Relaxed structures: Cd3HgSe4

In Cd3HgSe4, every Cd atom was replaced by Mg, Zn or Pb. Each began in the structure of Cd3HgSe4, and the atoms and the lattice relaxed within its symmetry.

Cd3HgSe4 (Pmm2), relaxed in PBEsol (VASP):
{"group": "Pmm2", "cell": {"a": 4.321, "b": 8.636, "c": 6.094}, "sites": [["Cd", "1c", 0.5, 0, 0.5006], ["Cd", "2g", 0, 0.249, 0.0001], ["Hg", "1d", 0.5, 0.5, 0.4999], ["Se", "1a", 0, 0, 0.749], ["Se", "1b", 0, 0.5, 0.7536], ["Se", "2h", 0.5, 0.2484, 0.2484]]}

Cd3HgSe4 (Pmm2), relaxed in mBEEF (VASP):
{"group": "Pmm2", "cell": {"a": 4.371, "b": 8.732, "c": 6.159}, "sites": [["Cd", "1c", 0.5, 0, 0.5006], ["Cd", "2g", 0, 0.2498, 0.0001], ["Hg", "1d", 0.5, 0.5, 0.5], ["Se", "1a", 0, 0, 0.7499], ["Se", "1b", 0, 0.5, 0.7506], ["Se", "2h", 0.5, 0.2496, 0.2494]]}

Mg3HgSe4 (Pmm2), relaxed in mBEEF (VASP):
{"group": "Pmm2", "cell": {"a": 4.255, "b": 8.475, "c": 5.979}, "sites": [["Hg", "1d", 0.5, 0.5, 0.4968], ["Mg", "1c", 0.5, 0, 0.5041], ["Mg", "2g", 0, 0.246, 0.0004], ["Se", "1a", 0, 0, 0.7471], ["Se", "1b", 0, 0.5, 0.7667], ["Se", "2h", 0.5, 0.2407, 0.2423]]}

Mg3HgSe4 (Pmm2), relaxed in r2SCAN (VASP):
{"group": "Pmm2", "cell": {"a": 4.255, "b": 8.482, "c": 5.981}, "sites": [["Hg", "1d", 0.5, 0.5, 0.496], ["Mg", "1c", 0.5, 0, 0.5043], ["Mg", "2g", 0, 0.2457, 0.0003], ["Se", "1a", 0, 0, 0.7468], ["Se", "1b", 0, 0.5, 0.7685], ["Se", "2h", 0.5, 0.24, 0.2418]]}

Zn3HgSe4 (Pmm2), relaxed in r2SCAN (VASP):
{"group": "Pmm2", "cell": {"a": 4.078, "b": 8.2, "c": 5.805}, "sites": [["Hg", "1d", 0.5, 0.5, 0.4947], ["Se", "1a", 0, 0, 0.7418], ["Se", "1b", 0, 0.5, 0.789], ["Se", "2h", 0.5, 0.2332, 0.2372], ["Zn", "1c", 0.5, 0, 0.5011], ["Zn", "2g", 0, 0.2409, 0.9995]]}

Mg3HgSe4 (Pmm2), held on the lattice of Cd3HgSe4, relaxed in PBEsol (VASP):
{"group": "Pmm2", "cell": {"a": 4.321, "b": 8.636, "c": 6.094}, "sites": [["Hg", "1d", 0.5, 0.5, 0.4973], ["Mg", "1c", 0.5, 0, 0.5033], ["Mg", "2g", 0, 0.2469, 0.0001], ["Se", "1a", 0, 0, 0.7483], ["Se", "1b", 0, 0.5, 0.7629], ["Se", "2h", 0.5, 0.2427, 0.244]]}

Mg3HgSe4 (Pmm2), held on the lattice of Cd3HgSe4, relaxed in mBEEF (VASP):
{"group": "Pmm2", "cell": {"a": 4.37, "b": 8.732, "c": 6.16}, "sites": [["Hg", "1d", 0.5, 0.5, 0.4979], ["Mg", "1c", 0.5, 0, 0.5027], ["Mg", "2g", 0, 0.2461, 0.0001], ["Se", "1a", 0, 0, 0.7475], ["Se", "1b", 0, 0.5, 0.7662], ["Se", "2h", 0.5, 0.2413, 0.2427]]}

Mg3HgSe4 (Pmm2), held on the lattice of Cd3HgSe4, relaxed in r2SCAN (VASP):
{"group": "Pmm2", "cell": {"a": 4.355, "b": 8.702, "c": 6.144}, "sites": [["Hg", "1d", 0.5, 0.5, 0.4972], ["Mg", "1c", 0.5, 0, 0.503], ["Mg", "2g", 0, 0.246, 0.0001], ["Se", "1a", 0, 0, 0.7474], ["Se", "1b", 0, 0.5, 0.767], ["Se", "2h", 0.5, 0.241, 0.2426]]}
